Relaxed structures: Y3Ag3Si2Ge

In Y3Ag3Si2Ge, a fraction x of the Ag atoms was replaced by Pd. Every composition used one cell of 9 atoms with 3 of these sites, and the atoms and the lattice relaxed.

Y3Ag3Si2Ge (P-62m), relaxed in PBEsol (VASP):
{"group": "P-62m", "cell": {"a": 6.966, "c": 4.184}, "sites": [["Ag", "3g", 0, 0.7456, 0.5], ["Ge", "1a", 0, 0, 0], ["Si", "2d", "1/3", "2/3", 0.5], ["Y", "3f", 0, 0.4188, 0]]}

Y3Ag2PdSi2Ge (Amm2), relaxed in PBEsol (VASP):
{"group": "Amm2", "cell": {"a": 4.135, "b": 12.169, "c": 6.855}, "sites": [["Ag", "4e", 0.5, 0.1264, 0.1245], ["Ge", "2a", 0, 0, 0.9834], ["Pd", "2b", 0.5, 0, 0.7427], ["Si", "4e", 0.5, 0.1618, 0.5075], ["Y", "2a", 0, 0, 0.4216], ["Y", "4d", 0, 0.2105, 0.7941]]}

Y3AgPd2Si2Ge (Amm2), relaxed in PBEsol (VASP):
{"group": "Amm2", "cell": {"a": 4.139, "b": 11.752, "c": 6.932}, "sites": [["Ag", "2b", 0.5, 0, 0.2474], ["Ge", "2a", 0, 0, 0.9875], ["Pd", "4e", 0.5, 0.1258, 0.872], ["Si", "4e", 0.5, 0.1718, 0.5055], ["Y", "2a", 0, 0, 0.5805], ["Y", "4d", 0, 0.2104, 0.2148]]}

Y3Pd3Si2Ge (P-62m), relaxed in PBEsol (VASP):
{"group": "P-62m", "cell": {"a": 6.753, "c": 4.162}, "sites": [["Ge", "1a", 0, 0, 0], ["Pd", "3g", 0, 0.7523, 0.5], ["Si", "2d", "1/3", "2/3", 0.5], ["Y", "3f", 0, 0.4242, 0]]}
